Relaxed structures: HfTiV2N4

A uniaxial stress strained HfTiV2N4 along [001]. Positive strain is tensile. Indices refer to the conventional cell of the ordered crystal (Pmm2). The atoms and the rest of the lattice relaxed, so that the only stress is the imposed one.

HfTiV2N4 (Pmm2), unstable to distortion according to a learned potential, relaxed in PBEsol (VASP):
{"group": "Pmm2", "cell": {"a": 2.995, "b": 4.254, "c": 5.961}, "sites": [["Hf", "1d", 0.5, 0.5, 0.2547], ["N", "1b", 0, 0.5, 0.5135], ["N", "1b", 0, 0.5, 0.9894], ["N", "1c", 0.5, 0, 0.2492], ["N", "1c", 0.5, 0, 0.7455], ["Ti", "1a", 0, 0, 0.981], ["V", "1a", 0, 0, 0.5184], ["V", "1d", 0.5, 0.5, 0.7483]]}

HfTiV2N4 (Pmm2), -1.6% uniaxial strain along [001], relaxed in r2SCAN (VASP):
{"group": "Pmm2", "cell": {"a": 3.044, "b": 4.285, "c": 5.91}, "sites": [["Hf", "1d", 0.5, 0.5, 0.2548], ["N", "1b", 0, 0.5, 0.5103], ["N", "1b", 0, 0.5, 0.9916], ["N", "1c", 0.5, 0, 0.2485], ["N", "1c", 0.5, 0, 0.7473], ["Ti", "1a", 0, 0, 0.9802], ["V", "1a", 0, 0, 0.5206], ["V", "1d", 0.5, 0.5, 0.7467]]}

HfTiV2N4 (Pmm2), -1.6% uniaxial strain along [001], relaxed in PBEsol (VASP):
{"group": "Pmm2", "cell": {"a": 3.016, "b": 4.261, "c": 5.866}, "sites": [["Hf", "1d", 0.5, 0.5, 0.2545], ["N", "1b", 0, 0.5, 0.5138], ["N", "1b", 0, 0.5, 0.9895], ["N", "1c", 0.5, 0, 0.2495], ["N", "1c", 0.5, 0, 0.7452], ["Ti", "1a", 0, 0, 0.9816], ["V", "1a", 0, 0, 0.5165], ["V", "1d", 0.5, 0.5, 0.7494]]}

HfTiV2N4 (Pmm2), -0.8% uniaxial strain along [001], relaxed in r2SCAN (VASP):
{"group": "Pmm2", "cell": {"a": 3.034, "b": 4.28, "c": 5.958}, "sites": [["Hf", "1d", 0.5, 0.5, 0.2549], ["N", "1b", 0, 0.5, 0.51], ["N", "1b", 0, 0.5, 0.9916], ["N", "1c", 0.5, 0, 0.2483], ["N", "1c", 0.5, 0, 0.7475], ["Ti", "1a", 0, 0, 0.98], ["V", "1a", 0, 0, 0.5216], ["V", "1d", 0.5, 0.5, 0.746]]}

HfTiV2N4 (Pmm2), -0.8% uniaxial strain along [001], relaxed in PBEsol (VASP):
{"group": "Pmm2", "cell": {"a": 3.005, "b": 4.258, "c": 5.913}, "sites": [["Hf", "1d", 0.5, 0.5, 0.2546], ["N", "1b", 0, 0.5, 0.5137], ["N", "1b", 0, 0.5, 0.9895], ["N", "1c", 0.5, 0, 0.2493], ["N", "1c", 0.5, 0, 0.7453], ["Ti", "1a", 0, 0, 0.9812], ["V", "1a", 0, 0, 0.5174], ["V", "1d", 0.5, 0.5, 0.749]]}

HfTiV2N4 (Pmm2), +0.8% uniaxial strain along [001], relaxed in r2SCAN (VASP):
{"group": "Pmm2", "cell": {"a": 3.018, "b": 4.271, "c": 6.055}, "sites": [["Hf", "1d", 0.5, 0.5, 0.2551], ["N", "1b", 0, 0.5, 0.5091], ["N", "1b", 0, 0.5, 0.9917], ["N", "1c", 0.5, 0, 0.2475], ["N", "1c", 0.5, 0, 0.7482], ["Ti", "1a", 0, 0, 0.9797], ["V", "1a", 0, 0, 0.5246], ["V", "1d", 0.5, 0.5, 0.7441]]}

HfTiV2N4 (Pmm2), +0.8% uniaxial strain along [001], relaxed in PBEsol (VASP):
{"group": "Pmm2", "cell": {"a": 2.985, "b": 4.25, "c": 6.009}, "sites": [["Hf", "1d", 0.5, 0.5, 0.2548], ["N", "1b", 0, 0.5, 0.5133], ["N", "1b", 0, 0.5, 0.9893], ["N", "1c", 0.5, 0, 0.249], ["N", "1c", 0.5, 0, 0.7456], ["Ti", "1a", 0, 0, 0.9807], ["V", "1a", 0, 0, 0.5194], ["V", "1d", 0.5, 0.5, 0.7478]]}

HfTiV2N4 (Pmm2), +1.6% uniaxial strain along [001], relaxed in r2SCAN (VASP):
{"group": "Pmm2", "cell": {"a": 3.011, "b": 4.265, "c": 6.103}, "sites": [["Hf", "1d", 0.5, 0.5, 0.2553], ["N", "1b", 0, 0.5, 0.5084], ["N", "1b", 0, 0.5, 0.9916], ["N", "1c", 0.5, 0, 0.2469], ["N", "1c", 0.5, 0, 0.7487], ["Ti", "1a", 0, 0, 0.9798], ["V", "1a", 0, 0, 0.5267], ["V", "1d", 0.5, 0.5, 0.7426]]}

HfTiV2N4 (Pmm2), +1.6% uniaxial strain along [001], relaxed in PBEsol (VASP):
{"group": "Pmm2", "cell": {"a": 2.976, "b": 4.247, "c": 6.057}, "sites": [["Hf", "1d", 0.5, 0.5, 0.2549], ["N", "1b", 0, 0.5, 0.5132], ["N", "1b", 0, 0.5, 0.9892], ["N", "1c", 0.5, 0, 0.2489], ["N", "1c", 0.5, 0, 0.7457], ["Ti", "1a", 0, 0, 0.9804], ["V", "1a", 0, 0, 0.5204], ["V", "1d", 0.5, 0.5, 0.7473]]}

HfTiV2N4 (Pmm2), +1.6% uniaxial strain along [001], other dimensions held, relaxed in r2SCAN (VASP):
{"group": "Pmm2", "cell": {"a": 3.025, "b": 4.276, "c": 6.103}, "sites": [["Hf", "1d", 0.5, 0.5, 0.2553], ["N", "1b", 0, 0.5, 0.508], ["N", "1b", 0, 0.5, 0.9919], ["N", "1c", 0.5, 0, 0.2465], ["N", "1c", 0.5, 0, 0.7488], ["Ti", "1a", 0, 0, 0.9796], ["V", "1a", 0, 0, 0.5276], ["V", "1d", 0.5, 0.5, 0.7423]]}

HfTiV2N4 (Pmm2), +1.6% uniaxial strain along [001], other dimensions held, relaxed in PBEsol (VASP):
{"group": "Pmm2", "cell": {"a": 2.995, "b": 4.254, "c": 6.057}, "sites": [["Hf", "1d", 0.5, 0.5, 0.2548], ["N", "1b", 0, 0.5, 0.5125], ["N", "1b", 0, 0.5, 0.9895], ["N", "1c", 0.5, 0, 0.2486], ["N", "1c", 0.5, 0, 0.7459], ["Ti", "1a", 0, 0, 0.9803], ["V", "1a", 0, 0, 0.5217], ["V", "1d", 0.5, 0.5, 0.7467]]}
